Relaxed structures: YCuP

Films of YCuP with (11-20) faces were cut to different thicknesses. Each has the bulk's composition, and bare surfaces. Indices refer to the conventional cell of the ordered crystal (P-6m2). The in-plane lattice was held at the bulk's, and all atoms relaxed.

YCuP (P-6m2), relaxed in r2SCAN:
{"group": "P-6m2", "cell": {"a": 3.917, "c": 3.961}, "sites": [["Cu", "1d", "1/3", "2/3", 0.5], ["P", "1f", "2/3", "1/3", 0.5], ["Y", "1a", 0, 0, 0]]}

YCuP (P-6m2), relaxed in r2SCAN+SOC:
{"group": "P-6m2", "cell": {"a": 3.917, "c": 3.961}, "sites": [["Cu", "1d", "1/3", "2/3", 0.5], ["P", "1f", "2/3", "1/3", 0.5], ["Y", "1a", 0, 0, 0]]}

The (11-20) surface of YCuP (P-6m2), 5.8 Å film, relaxed in r2SCAN:
9
Lattice="3.9612 0 0 0 6.7846 0 0 0 16.8934" pbc="T T F"
Cu 1.981 1.087 6.504
Y 0 3.545 6.53
P 1.981 5.605 6.472
P 1.981 2.237 8.447
Cu 1.981 4.495 8.447
Y 0 6.717 8.447
Cu 1.981 1.087 10.389
Y 0 3.545 10.363
P 1.981 5.605 10.422

The (11-20) surface of YCuP (P-6m2), 5.8 Å film, relaxed in PBEsol:
9
Lattice="3.8935 0 0 0 6.7431 0 0 0 16.8934" pbc="T T F"
Cu 1.947 1.075 6.519
P 1.947 5.57 6.475
Y 0 3.511 6.556
P 1.947 2.238 8.447
Cu 1.947 4.481 8.447
Y 0 6.684 8.447
Y 0 3.511 10.337
Cu 1.947 1.075 10.374
P 1.947 5.57 10.418

The (11-20) surface of YCuP (P-6m2), 5.8 Å film, relaxed in r2SCAN+SOC:
9
Lattice="3.9605 0 0 0 6.7847 0 0 0 16.8934" pbc="T T F"
Cu 1.98 1.087 6.505
Y 0 3.545 6.531
P 1.98 5.606 6.471
P 1.98 2.238 8.447
Cu 1.98 4.495 8.447
Y 0 6.716 8.447
Cu 1.98 1.087 10.389
Y 0 3.545 10.362
P 1.98 5.606 10.422

The (11-20) surface of YCuP (P-6m2), 7.8 Å film, relaxed in r2SCAN:
12
Lattice="3.9612 0 0 0 6.7846 0 0 0 18.84" pbc="T T F"
Cu 1.981 1.055 6.444
P 1.981 5.576 6.547
Y 0 3.553 6.587
P 1.981 2.287 8.366
Y 0 6.762 8.354
Cu 1.981 4.513 8.562
Cu 1.981 1.121 10.278
Y 0 3.37 10.486
P 1.981 5.679 10.474
Y 0 0.161 12.253
P 1.981 2.184 12.293
Cu 1.981 4.447 12.396

The (11-20) surface of YCuP (P-6m2), 7.8 Å film, relaxed in PBEsol:
12
Lattice="3.8935 0 0 0 6.7431 0 0 0 18.84" pbc="T T F"
Cu 1.947 1.044 6.466
Y 0 3.518 6.612
P 1.947 5.54 6.554
P 1.947 2.281 8.374
Y 0 6.723 8.373
Cu 1.947 4.496 8.564
Cu 1.947 1.124 10.276
Y 0 3.351 10.467
P 1.947 5.652 10.466
Y 0 0.146 12.228
P 1.947 2.168 12.286
Cu 1.947 4.416 12.374

The (11-20) surface of YCuP (P-6m2), 7.8 Å film, relaxed in r2SCAN+SOC:
12
Lattice="3.9605 0 0 0 6.7847 0 0 0 18.84" pbc="T T F"
Cu 1.98 1.055 6.446
P 1.98 5.577 6.545
Y 0 3.553 6.586
P 1.98 2.286 8.366
Y 0 6.761 8.356
Cu 1.98 4.514 8.56
Cu 1.98 1.121 10.28
Y 0 3.369 10.484
P 1.98 5.679 10.474
Y 0 0.161 12.254
P 1.98 2.184 12.295
Cu 1.98 4.448 12.394

The (11-20) surface of YCuP (P-6m2), 9.7 Å film, relaxed in r2SCAN:
15
Lattice="3.9612 0 0 0 6.7846 0 0 0 20.7867" pbc="T T F"
Cu 1.981 1.06 6.494
P 1.981 5.588 6.487
Y 0 3.561 6.57
P 1.981 2.263 8.404
Y 0 6.751 8.389
Cu 1.981 4.512 8.49
Cu 1.981 1.14 10.393
Y 0 3.377 10.393
P 1.981 5.679 10.393
Cu 1.981 4.512 12.297
P 1.981 2.263 12.383
Y 0 6.751 12.398
Y 0 3.561 14.216
Cu 1.981 1.06 14.293
P 1.981 5.588 14.3

The (11-20) surface of YCuP (P-6m2), 9.7 Å film, relaxed in PBEsol:
15
Lattice="3.8935 0 0 0 6.7431 0 0 0 20.7867" pbc="T T F"
Cu 1.947 1.049 6.511
P 1.947 5.548 6.506
Y 0 3.518 6.604
P 1.947 2.256 8.418
Y 0 6.719 8.399
Cu 1.947 4.493 8.503
Cu 1.947 1.137 10.393
Y 0 3.36 10.393
P 1.947 5.653 10.393
Cu 1.947 4.493 12.284
P 1.947 2.256 12.369
Y 0 6.719 12.388
Y 0 3.518 14.183
Cu 1.947 1.049 14.276
P 1.947 5.548 14.28

The (11-20) surface of YCuP (P-6m2), 9.7 Å film, relaxed in r2SCAN+SOC:
15
Lattice="3.9605 0 0 0 6.7847 0 0 0 20.7867" pbc="T T F"
Cu 1.98 1.061 6.492
P 1.98 5.588 6.487
Y 0 3.561 6.568
P 1.98 2.263 8.404
Y 0 6.752 8.388
Cu 1.98 4.512 8.489
Cu 1.98 1.14 10.393
Y 0 3.377 10.393
P 1.98 5.679 10.393
Cu 1.98 4.512 12.297
P 1.98 2.263 12.383
Y 0 6.752 12.399
Y 0 3.561 14.219
Cu 1.98 1.061 14.294
P 1.98 5.588 14.3

The (11-20) surface of YCuP (P-6m2), 11.7 Å film, relaxed in r2SCAN:
18
Lattice="3.9612 0 0 0 6.7846 0 0 0 22.7334" pbc="T T F"
Cu 1.981 1.072 6.46
Y 0 3.559 6.536
P 1.981 5.588 6.49
P 1.981 2.271 8.394
Y 0 6.756 8.367
Cu 1.981 4.514 8.491
Cu 1.981 1.124 10.352
Y 0 3.383 10.397
P 1.981 5.655 10.419
P 1.981 2.262 12.315
Y 0 6.776 12.336
Cu 1.981 4.516 12.381
Cu 1.981 1.122 14.243
P 1.981 5.664 14.339
Y 0 3.364 14.366
Y 0 0.167 16.197
P 1.981 2.196 16.244
Cu 1.981 4.464 16.273

The (11-20) surface of YCuP (P-6m2), 11.7 Å film, relaxed in PBEsol:
18
Lattice="3.8935 0 0 0 6.7431 0 0 0 22.7334" pbc="T T F"
Cu 1.947 1.054 6.496
P 1.947 5.547 6.509
Y 0 3.517 6.582
P 1.947 2.265 8.415
Y 0 6.718 8.396
Cu 1.947 4.496 8.506
Cu 1.947 1.123 10.36
Y 0 3.369 10.402
P 1.947 5.627 10.425
P 1.947 2.255 12.309
Y 0 6.741 12.331
Cu 1.947 4.495 12.374
Cu 1.947 1.125 14.227
Y 0 3.347 14.338
P 1.947 5.636 14.318
Y 0 0.145 16.152
P 1.947 2.175 16.225
Cu 1.947 4.426 16.237

The (11-20) surface of YCuP (P-6m2), 11.7 Å film, relaxed in r2SCAN+SOC:
18
Lattice="3.9605 0 0 0 6.7847 0 0 0 22.7334" pbc="T T F"
Cu 1.98 1.071 6.461
Y 0 3.559 6.537
P 1.98 5.588 6.49
P 1.98 2.272 8.393
Y 0 6.756 8.367
Cu 1.98 4.515 8.492
Cu 1.98 1.125 10.352
Y 0 3.384 10.397
P 1.98 5.655 10.419
P 1.98 2.263 12.314
Y 0 6.776 12.336
Cu 1.98 4.517 12.382
Cu 1.98 1.122 14.242
P 1.98 5.664 14.34
Y 0 3.364 14.366
Y 0 0.166 16.197
P 1.98 2.196 16.243
Cu 1.98 4.463 16.272
